Relaxed structures: Sr2Si

Films of Sr2Si with (010) faces were cut to different thicknesses. Each has the bulk's composition, and bare surfaces. The in-plane lattice was held at the bulk's, and all atoms relaxed.

Sr2Si (Pnma), relaxed in PBE (VASP):
{"group": "Pnma", "cell": {"a": 8.129, "b": 5.151, "c": 9.607}, "sites": [["Si", "4c", 0.2475, 0.75, 0.3977], ["Sr", "4c", 0.0187, 0.25, 0.1733], ["Sr", "4c", 0.1505, 0.25, 0.5778]]}

The (010) surface of Sr2Si (Pnma), 5.2 Å film, relaxed in PBE (VASP):
12
Lattice="9.6074 0 0 0 8.1292 0 0 0 15.5757" pbc="T T F"
Sr 1.201 0.697 6.369
Sr 6.005 0.697 6.369
Sr 3.603 4.761 6.369
Sr 8.407 4.762 6.369
Si 3.603 2.032 7.788
Si 8.406 2.032 7.788
Si 1.201 6.097 7.788
Si 6.005 6.097 7.788
Sr 1.201 3.368 9.206
Sr 6.005 3.368 9.206
Sr 3.603 7.432 9.206
Sr 8.406 7.432 9.206

The (010) surface of Sr2Si (Pnma), 7.7 Å film, relaxed in PBE (VASP):
18
Lattice="9.6074 0 0 0 8.1292 0 0 0 18.1514" pbc="T T F"
Sr 6.016 0.899 5.821
Sr 8.396 4.964 5.821
Si 8.661 2.032 6.667
Si 5.75 6.096 6.667
Sr 1.652 0.358 6.903
Sr 3.152 4.422 6.903
Si 3.575 2.154 9.076
Sr 0.488 3.205 9.076
Sr 6.376 3.685 9.076
Si 1.229 6.218 9.076
Sr 4.315 7.27 9.076
Sr 8.035 7.749 9.076
Sr 1.652 0.358 11.249
Sr 3.152 4.422 11.249
Si 8.661 2.032 11.484
Si 5.75 6.096 11.484
Sr 6.016 0.899 12.331
Sr 8.396 4.964 12.331

The (010) surface of Sr2Si (Pnma), 10.3 Å film, relaxed in PBE (VASP):
24
Lattice="9.6074 0 0 0 8.1292 0 0 0 20.727" pbc="T T F"
Sr 5.866 0.961 6.113
Sr 8.545 5.026 6.113
Sr 1.669 0.259 6.788
Si 8.677 1.999 6.814
Sr 3.135 4.324 6.788
Si 5.734 6.064 6.814
Si 3.839 1.926 8.771
Si 0.964 5.99 8.771
Sr 6.463 3.777 8.9
Sr 7.949 7.842 8.9
Sr 0.754 2.842 9.224
Sr 4.05 6.907 9.224
Sr 5.558 1.222 11.503
Sr 8.853 5.287 11.503
Sr 1.659 0.287 11.827
Sr 3.145 4.352 11.827
Si 8.643 2.139 11.956
Si 5.768 6.203 11.956
Si 3.874 2.065 13.913
Sr 6.473 3.805 13.939
Si 0.93 6.13 13.913
Sr 7.939 7.87 13.939
Sr 1.062 3.104 14.614
Sr 3.742 7.168 14.614
